Relaxed structures: WTe2

A uniaxial stress strained WTe2 along [11-20]. Positive strain is tensile. The atoms and the rest of the lattice relaxed, so that the only stress is the imposed one.

WTe2 (P63/mmc), relaxed in vdW-DF-C09 (SIESTA):
{"group": "P6_3/mmc", "cell": {"a": 3.529, "c": 13.803}, "sites": [["Te", "4f", "1/3", "2/3", 0.6169], ["W", "2c", "1/3", "2/3", 0.25]]}

WTe2 (P63/mmc), -1.5% uniaxial strain along [11-20], relaxed in r2SCAN+rVV10 (VASP):
{"group": "Cmcm", "cell": {"a": 3.492, "b": 6.157, "c": 14.289}, "sites": [["Te", "8f", 0, 0.3353, 0.6234], ["W", "4c", 0, 0.3327, 0.25]]}

WTe2 (P63/mmc), -1.5% uniaxial strain along [11-20], relaxed in rev-vdW-DF2 (VASP):
{"group": "Cmcm", "cell": {"a": 3.483, "b": 6.14, "c": 14.159}, "sites": [["Te", "8f", 0, 0.3348, 0.6207], ["W", "4c", 0, 0.3333, 0.25]]}

WTe2 (P63/mmc), -1.5% uniaxial strain along [11-20], relaxed in vdW-DF-C09 (SIESTA):
{"group": "Cmcm", "cell": {"a": 3.476, "b": 6.129, "c": 13.844}, "sites": [["Te", "8f", 0, 0.3352, 0.6167], ["W", "4c", 0, 0.3332, 0.25]]}

WTe2 (P63/mmc), -0.75% uniaxial strain along [11-20], relaxed in r2SCAN+rVV10 (VASP):
{"group": "Cmcm", "cell": {"a": 3.519, "b": 6.149, "c": 14.267}, "sites": [["Te", "8f", 0, 0.3343, 0.6235], ["W", "4c", 0, 0.3331, 0.25]]}

WTe2 (P63/mmc), -0.75% uniaxial strain along [11-20], relaxed in rev-vdW-DF2 (VASP):
{"group": "Cmcm", "cell": {"a": 3.509, "b": 6.132, "c": 14.133}, "sites": [["Te", "8f", 0, 0.3341, 0.6207], ["W", "4c", 0, 0.3333, 0.25]]}

WTe2 (P63/mmc), -0.75% uniaxial strain along [11-20], relaxed in vdW-DF-C09 (SIESTA):
{"group": "Cmcm", "cell": {"a": 3.503, "b": 6.121, "c": 13.823}, "sites": [["Te", "8f", 0, 0.3341, 0.6168], ["W", "4c", 0, 0.3334, 0.25]]}

WTe2 (P63/mmc), +0.75% uniaxial strain along [11-20], relaxed in r2SCAN+rVV10 (VASP):
{"group": "Cmcm", "cell": {"a": 3.572, "b": 6.132, "c": 14.223}, "sites": [["Te", "8f", 0, 0.3323, 0.1237], ["W", "4c", 0, 0.3337, 0.75]]}

WTe2 (P63/mmc), +0.75% uniaxial strain along [11-20], relaxed in rev-vdW-DF2 (VASP):
{"group": "Cmcm", "cell": {"a": 3.562, "b": 6.116, "c": 14.094}, "sites": [["Te", "8f", 0, 0.3326, 0.121], ["W", "4c", 0, 0.3333, 0.75]]}

WTe2 (P63/mmc), +0.75% uniaxial strain along [11-20], relaxed in vdW-DF-C09 (SIESTA):
{"group": "Cmcm", "cell": {"a": 3.555, "b": 6.103, "c": 13.785}, "sites": [["Te", "8f", 0, 0.3326, 0.117], ["W", "4c", 0, 0.3333, 0.75]]}

WTe2 (P63/mmc), +1.5% uniaxial strain along [11-20], relaxed in r2SCAN+rVV10 (VASP):
{"group": "Cmcm", "cell": {"a": 3.598, "b": 6.123, "c": 14.201}, "sites": [["Te", "8f", 0, 0.3317, 0.1238], ["W", "4c", 0, 0.3336, 0.75]]}

WTe2 (P63/mmc), +1.5% uniaxial strain along [11-20], relaxed in rev-vdW-DF2 (VASP):
{"group": "Cmcm", "cell": {"a": 3.589, "b": 6.107, "c": 14.07}, "sites": [["Te", "8f", 0, 0.3317, 0.1211], ["W", "4c", 0, 0.3335, 0.75]]}

WTe2 (P63/mmc), +1.5% uniaxial strain along [11-20], relaxed in vdW-DF-C09 (SIESTA):
{"group": "Cmcm", "cell": {"a": 3.582, "b": 6.092, "c": 13.766}, "sites": [["Te", "8f", 0, 0.3317, 0.1172], ["W", "4c", 0, 0.3331, 0.75]]}

WTe2 (P63/mmc), +1.5% uniaxial strain along [11-20], other dimensions held, relaxed in r2SCAN+rVV10 (VASP):
{"group": "Cmcm", "cell": {"a": 3.598, "b": 6.14, "c": 14.242}, "sites": [["Te", "8f", 0, 0.3314, 0.1242], ["W", "4c", 0, 0.3342, 0.75]]}

WTe2 (P63/mmc), +1.5% uniaxial strain along [11-20], other dimensions held, relaxed in rev-vdW-DF2 (VASP):
{"group": "Cmcm", "cell": {"a": 3.589, "b": 6.124, "c": 14.114}, "sites": [["Te", "8f", 0, 0.3321, 0.1216], ["W", "4c", 0, 0.3333, 0.75]]}

WTe2 (P63/mmc), +1.5% uniaxial strain along [11-20], other dimensions held, relaxed in vdW-DF-C09 (SIESTA):
{"group": "Cmcm", "cell": {"a": 3.582, "b": 6.112, "c": 13.797}, "sites": [["Te", "8f", 0, 0.3314, 0.1176], ["W", "4c", 0, 0.3338, 0.75]]}
